Relaxed structures: Zr3AlN

In Zr3AlN, one Zr atom in 18 (14-fold site) was replaced by Ti, Hf or Ta. All runs used one cell of 30 atoms, in which the atoms and the lattice relaxed.

Zr3AlN (Cmcm), relaxed in optPBE-vdW (VASP):
{"group": "Cmcm", "cell": {"a": 3.385, "b": 11.58, "c": 9.02}, "sites": [["Al", "4c", 0, 0.2532, 0.75], ["N", "4a", 0, 0, 0], ["Zr", "4c", 0, 0.0447, 0.25], ["Zr", "8f", 0, 0.373, 0.0428]]}

Ti substituting for Zr (14-fold site) in Zr3AlN (Cmcm), 1 in 18, relaxed in r2SCAN (our DFT code):
{"group": "Amm2", "cell": {"a": 8.927, "b": 10.075, "c": 11.548}, "sites": [["Al", "2a", 0, 0, 0.0786], ["Al", "2b", 0.5, 0, 0.5865], ["Al", "4d", 0, 0.1581, 0.5767], ["Al", "4e", 0.5, 0.1693, 0.0864], ["N", "4c", 0.2423, 0, 0.333], ["N", "8f", 0.2493, 0.1675, 0.834], ["Ti", "2a", 0, 0, 0.3741], ["Zr", "2b", 0.5, 0, 0.2872], ["Zr", "4c", 0.2079, 0, 0.7089], ["Zr", "4c", 0.2932, 0, 0.9617], ["Zr", "4d", 0, 0.168, 0.8806], ["Zr", "4e", 0.5, 0.1676, 0.7893], ["Zr", "8f", 0.2034, 0.1665, 0.2066], ["Zr", "8f", 0.2905, 0.1646, 0.4595]]}

Ti substituting for Zr (14-fold site) in Zr3AlN (Cmcm), 1 in 18, relaxed in PBEsol (our DFT code):
{"group": "Amm2", "cell": {"a": 8.871, "b": 9.979, "c": 11.461}, "sites": [["Al", "2a", 0, 0, 0.0785], ["Al", "2b", 0.5, 0, 0.5864], ["Al", "4d", 0, 0.1586, 0.5769], ["Al", "4e", 0.5, 0.1691, 0.0864], ["N", "4c", 0.2424, 0, 0.333], ["N", "8f", 0.2495, 0.1674, 0.834], ["Ti", "2a", 0, 0, 0.3732], ["Zr", "2b", 0.5, 0, 0.2888], ["Zr", "4c", 0.2085, 0, 0.709], ["Zr", "4c", 0.2926, 0, 0.9613], ["Zr", "4d", 0, 0.1682, 0.8791], ["Zr", "4e", 0.5, 0.1676, 0.7904], ["Zr", "8f", 0.204, 0.1666, 0.2069], ["Zr", "8f", 0.2898, 0.1647, 0.4593]]}

Ti substituting for Zr (14-fold site) in Zr3AlN (Cmcm), 1 in 18, relaxed in optPBE-vdW (VASP):
{"group": "Amm2", "cell": {"a": 8.956, "b": 10.117, "c": 11.593}, "sites": [["Al", "2a", 0, 0, 0.0779], ["Al", "2b", 0.5, 0, 0.587], ["Al", "4d", 0, 0.1585, 0.5762], ["Al", "4e", 0.5, 0.1692, 0.0869], ["N", "4c", 0.2425, 0, 0.3331], ["N", "8f", 0.2494, 0.1674, 0.834], ["Ti", "2a", 0, 0, 0.3739], ["Zr", "2b", 0.5, 0, 0.2877], ["Zr", "4c", 0.2074, 0, 0.7085], ["Zr", "4c", 0.2936, 0, 0.9619], ["Zr", "4d", 0, 0.1681, 0.88], ["Zr", "4e", 0.5, 0.1676, 0.7896], ["Zr", "8f", 0.2029, 0.1665, 0.2064], ["Zr", "8f", 0.2909, 0.1646, 0.4599]]}

Ti substituting for Zr (14-fold site) in Zr3AlN (Cmcm), 1 in 18, relaxed in HSE06 (our DFT code):
{"group": "Amm2", "cell": {"a": 8.908, "b": 10.017, "c": 11.521}, "sites": [["Al", "2a", 0, 0, 0.0789], ["Al", "2b", 0.5, 0, 0.5863], ["Al", "4d", 0, 0.1581, 0.5768], ["Al", "4e", 0.5, 0.169, 0.0863], ["N", "4c", 0.2421, 0, 0.3331], ["N", "8f", 0.2493, 0.1674, 0.834], ["Ti", "2a", 0, 0, 0.3736], ["Zr", "2b", 0.5, 0, 0.2879], ["Zr", "4c", 0.2084, 0, 0.7094], ["Zr", "4c", 0.2925, 0, 0.961], ["Zr", "4d", 0, 0.1681, 0.8801], ["Zr", "4e", 0.5, 0.1676, 0.7896], ["Zr", "8f", 0.2041, 0.1665, 0.2072], ["Zr", "8f", 0.29, 0.1647, 0.459]]}

Hf substituting for Zr (14-fold site) in Zr3AlN (Cmcm), 1 in 18, relaxed in r2SCAN (our DFT code):
{"group": "Amm2", "cell": {"a": 8.974, "b": 10.105, "c": 11.541}, "sites": [["Al", "2a", 0, 0, 0.08], ["Al", "2b", 0.5, 0, 0.5862], ["Al", "4d", 0, 0.164, 0.58], ["Al", "4e", 0.5, 0.1672, 0.0862], ["Hf", "2a", 0, 0, 0.3768], ["N", "4c", 0.2475, 0, 0.3333], ["N", "8f", 0.2499, 0.1667, 0.8335], ["Zr", "2b", 0.5, 0, 0.2881], ["Zr", "4c", 0.2077, 0, 0.7074], ["Zr", "4c", 0.2926, 0, 0.9605], ["Zr", "4d", 0, 0.1684, 0.8792], ["Zr", "4e", 0.5, 0.1669, 0.7884], ["Zr", "8f", 0.2067, 0.1669, 0.2063], ["Zr", "8f", 0.2922, 0.1663, 0.46]]}

Hf substituting for Zr (14-fold site) in Zr3AlN (Cmcm), 1 in 18, relaxed in PBEsol (our DFT code):
{"group": "Amm2", "cell": {"a": 8.921, "b": 10.006, "c": 11.456}, "sites": [["Al", "2a", 0, 0, 0.08], ["Al", "2b", 0.5, 0, 0.5862], ["Al", "4d", 0, 0.1646, 0.5801], ["Al", "4e", 0.5, 0.1671, 0.0862], ["Hf", "2a", 0, 0, 0.3758], ["N", "4c", 0.2479, 0, 0.3332], ["N", "8f", 0.25, 0.1667, 0.8335], ["Zr", "2b", 0.5, 0, 0.2895], ["Zr", "4c", 0.2083, 0, 0.7076], ["Zr", "4c", 0.2918, 0, 0.9601], ["Zr", "4d", 0, 0.1682, 0.8777], ["Zr", "4e", 0.5, 0.1668, 0.7896], ["Zr", "8f", 0.2075, 0.1669, 0.2067], ["Zr", "8f", 0.2916, 0.1664, 0.4597]]}

Hf substituting for Zr (14-fold site) in Zr3AlN (Cmcm), 1 in 18, relaxed in optPBE-vdW (VASP):
{"group": "Amm2", "cell": {"a": 9.002, "b": 10.147, "c": 11.585}, "sites": [["Al", "2a", 0, 0, 0.0794], ["Al", "2b", 0.5, 0, 0.5867], ["Al", "4d", 0, 0.1641, 0.5796], ["Al", "4e", 0.5, 0.1671, 0.0867], ["Hf", "2a", 0, 0, 0.3762], ["N", "4c", 0.2474, 0, 0.3333], ["N", "8f", 0.2499, 0.1667, 0.8335], ["Zr", "2b", 0.5, 0, 0.2886], ["Zr", "4c", 0.2073, 0, 0.7072], ["Zr", "4c", 0.2929, 0, 0.9608], ["Zr", "4d", 0, 0.1684, 0.8787], ["Zr", "4e", 0.5, 0.1669, 0.7888], ["Zr", "8f", 0.2064, 0.1669, 0.206], ["Zr", "8f", 0.2926, 0.1663, 0.4602]]}

Hf substituting for Zr (14-fold site) in Zr3AlN (Cmcm), 1 in 18, relaxed in HSE06 (our DFT code):
{"group": "Amm2", "cell": {"a": 8.962, "b": 10.048, "c": 11.516}, "sites": [["Al", "2a", 0, 0, 0.08], ["Al", "2b", 0.5, 0, 0.5861], ["Al", "4d", 0, 0.1647, 0.5805], ["Al", "4e", 0.5, 0.167, 0.0859], ["Hf", "2a", 0, 0, 0.3768], ["N", "4c", 0.2482, 0, 0.3333], ["N", "8f", 0.25, 0.1667, 0.8335], ["Zr", "2b", 0.5, 0, 0.2886], ["Zr", "4c", 0.2083, 0, 0.7079], ["Zr", "4c", 0.2918, 0, 0.9598], ["Zr", "4d", 0, 0.1685, 0.8785], ["Zr", "4e", 0.5, 0.1668, 0.7888], ["Zr", "8f", 0.2077, 0.1668, 0.207], ["Zr", "8f", 0.2917, 0.1664, 0.4594]]}

Ta substituting for Zr (14-fold site) in Zr3AlN (Cmcm), 1 in 18, relaxed in r2SCAN (our DFT code):
{"group": "Amm2", "cell": {"a": 8.916, "b": 10.089, "c": 11.532}, "sites": [["Al", "2a", 0, 0, 0.0795], ["Al", "2b", 0.5, 0, 0.5857], ["Al", "4d", 0, 0.16, 0.5758], ["Al", "4e", 0.5, 0.1678, 0.0869], ["N", "4c", 0.2427, 0, 0.3336], ["N", "8f", 0.2495, 0.1671, 0.8336], ["Ta", "2a", 0, 0, 0.3771], ["Zr", "2b", 0.5, 0, 0.2878], ["Zr", "4c", 0.2065, 0, 0.7074], ["Zr", "4c", 0.2932, 0, 0.9616], ["Zr", "4d", 0, 0.1661, 0.8809], ["Zr", "4e", 0.5, 0.1665, 0.788], ["Zr", "8f", 0.2027, 0.1673, 0.2067], ["Zr", "8f", 0.2914, 0.1659, 0.4601]]}

Ta substituting for Zr (14-fold site) in Zr3AlN (Cmcm), 1 in 18, relaxed in PBEsol (our DFT code):
{"group": "Amm2", "cell": {"a": 8.865, "b": 9.995, "c": 11.441}, "sites": [["Al", "2a", 0, 0, 0.0797], ["Al", "2b", 0.5, 0, 0.5856], ["Al", "4d", 0, 0.1602, 0.5763], ["Al", "4e", 0.5, 0.1676, 0.0867], ["N", "4c", 0.2433, 0, 0.3335], ["N", "8f", 0.2497, 0.1669, 0.8337], ["Ta", "2a", 0, 0, 0.3756], ["Zr", "2b", 0.5, 0, 0.2893], ["Zr", "4c", 0.2074, 0, 0.7077], ["Zr", "4c", 0.2925, 0, 0.9613], ["Zr", "4d", 0, 0.1667, 0.8796], ["Zr", "4e", 0.5, 0.1665, 0.7891], ["Zr", "8f", 0.2036, 0.1673, 0.2069], ["Zr", "8f", 0.2906, 0.1659, 0.4598]]}

Ta substituting for Zr (14-fold site) in Zr3AlN (Cmcm), 1 in 18, relaxed in optPBE-vdW (VASP):
{"group": "Amm2", "cell": {"a": 8.947, "b": 10.131, "c": 11.578}, "sites": [["Al", "2a", 0, 0, 0.0787], ["Al", "2b", 0.5, 0, 0.5862], ["Al", "4d", 0, 0.1603, 0.5755], ["Al", "4e", 0.5, 0.1677, 0.0874], ["N", "4c", 0.2434, 0, 0.3335], ["N", "8f", 0.2496, 0.167, 0.8337], ["Ta", "2a", 0, 0, 0.3767], ["Zr", "2b", 0.5, 0, 0.2883], ["Zr", "4c", 0.2062, 0, 0.7071], ["Zr", "4c", 0.2936, 0, 0.9618], ["Zr", "4d", 0, 0.1664, 0.8804], ["Zr", "4e", 0.5, 0.1665, 0.7883], ["Zr", "8f", 0.2024, 0.1672, 0.2064], ["Zr", "8f", 0.2918, 0.1659, 0.4604]]}

Ta substituting for Zr (14-fold site) in Zr3AlN (Cmcm), 1 in 18, relaxed in HSE06 (our DFT code):
{"group": "Amm2", "cell": {"a": 8.901, "b": 10.039, "c": 11.496}, "sites": [["Al", "2a", 0, 0, 0.0801], ["Al", "2b", 0.5, 0, 0.5853], ["Al", "4d", 0, 0.1612, 0.576], ["Al", "4e", 0.5, 0.1674, 0.0868], ["N", "4c", 0.2432, 0, 0.3337], ["N", "8f", 0.2496, 0.167, 0.8335], ["Ta", "2a", 0, 0, 0.3767], ["Zr", "2b", 0.5, 0, 0.2889], ["Zr", "4c", 0.207, 0, 0.7076], ["Zr", "4c", 0.2926, 0, 0.9607], ["Zr", "4d", 0, 0.1648, 0.88], ["Zr", "4e", 0.5, 0.1663, 0.7885], ["Zr", "8f", 0.2035, 0.1673, 0.2076], ["Zr", "8f", 0.2909, 0.1661, 0.4595]]}
